Relaxed structures: ScGaAl2O6

One point defect at a time was put into ScGaAl2O6: Al vacancy (site 1 of 2); Al vacancy (site 2 of 2). The perfect cell has 30 atoms. Its lattice was held, and the atoms relaxed.

A neutral Al vacancy (site 1 of 2) in ScGaAl2O6 (Cm), 30-atom cell, spin-polarized, relaxed in PBEsol (VASP):
29
Lattice="-1.3588 3.0599 5.6235 -4.8194 1.5299 -5.7004 -6.1782 -4.5898 -0.0769" pbc="T T T"
O -5.38 -0.021 -4.272
Sc -9.514 -1.561 -3.932
O -7.489 -1.5 -3.303
O -9.653 0.024 -2.505
O -3.309 1.522 -2.474
Ga -7.682 -3.05 -1.871
Ga -7.696 0.025 -1.884
O -5.826 -0.113 -1.488
O -5.884 3.21 -1.461
Al -4.821 -1.554 -1.258
Al -11 0.022 -1.333
O -7.908 -1.508 -0.692
O -8.058 1.523 -0.686
O -1.714 -0.032 -0.585
O -4.342 -1.542 0.432
O -10.539 0.008 0.353
O -3.794 1.563 0.682
Al -7.628 1.527 1.024
Al -7.61 -1.542 1.058
Al -1.423 0 1.183
O -6.733 0.009 1.281
O -6.743 -3.062 1.369
Sc -4.707 -0.008 1.649
Sc -4.708 3.121 1.765
O -8.846 -1.564 2.338
O -2.688 -0.029 2.445
O -4.833 1.517 3.205
Ga -2.912 1.481 3.818
O -7.088 0 4.075

A neutral Al vacancy (site 2 of 2) in ScGaAl2O6 (Cm), 30-atom cell, spin-polarized, relaxed in PBEsol (VASP):
29
Lattice="-1.3588 3.0599 5.6235 -4.8194 1.5299 -5.7004 -6.1782 -4.5898 -0.0769" pbc="T T T"
O -5.352 0.017 -4.304
Sc -9.404 -1.526 -4.043
O -7.543 -1.518 -3.085
O -9.602 0.004 -2.479
O -3.455 1.54 -2.414
Ga -7.7 -3.032 -1.838
Ga -7.648 -0.014 -1.839
O -5.703 0.043 -1.552
O -5.721 3.063 -1.514
Al -10.981 -0.014 -1.362
Al -4.851 -1.511 -1.328
Al -4.808 1.555 -1.255
O -8.055 1.554 -0.753
O -7.913 -1.51 -0.583
O -1.771 0.031 -0.597
O -10.537 -0.014 0.332
O -4.42 -1.509 0.376
O -4.302 1.537 0.423
Al -7.596 -1.578 1.147
Al -1.415 -0.013 1.138
O -6.688 -3.095 1.347
O -6.667 -0.135 1.569
Sc -4.643 0.014 1.697
Sc -4.727 3.05 1.699
O -8.876 -1.558 2.386
O -2.667 0.005 2.407
O -4.808 1.534 3.212
Ga -2.848 1.567 3.846
O -7.05 -0.017 3.995
